Zr2CO (R-3m)

The starting structure is that of HfN (Fm-3m), with Hf replaced by Zr and N replaced by equal parts of C and O in one ordered arrangement.

How was it computed?
PBE: plane-wave DFT (Quantum ESPRESSO), gave the structure
SevenNet-0: machine-learned potential, relaxed for itself

Computing times, on virtual CPUs of a shared server
Method | k-points | One run
PBE (Quantum ESPRESSO) | 13×13×13 | 45 s on 8 CPUs
SevenNet-0 | n/a | under 1 s on 1 CPU
One run is the wall time to compute the 4-atom cell from scratch, at fixed geometry with those k-points, plus any analysis of its bands, orbitals and charges, which differs between methods.

The density of states is a broadened average over interpolated bands, and can be 20% or more from the value at the Fermi level itself. The formation energy's elemental references include diamond-cubic C. The Fermi velocity is from interpolated bands, which at times puts it 10 to 20% too low.

Where are the atoms?
Trigonal, R-3m (No. 166, hexagonal axes), with a = 3.287 Å, c = 16.334 Å
C 3b (0, 0, 1/2)
O 3a (0, 0, 0)
Zr 6c (0, 0, 0.2432)

What does the calculation predict?
Property | PBE | SevenNet-0
Formation energy (eV/atom) | −1.831 | −1.767
Volume per atom (Å³) | 12.73 | 12.75
Bulk modulus (GPa) | n/a | 197
Density of states at E_F (states/eV per atom) | 0.30 | n/a
Mean Fermi velocity (10⁵ m/s) | 6.5 | n/a

It has no band gap in PBE, and the states at the Fermi level are mainly Zr d.

What is known of its stability?
At 0 K, SevenNet-0 finds no imaginary vibration in a supercell of 16 atoms.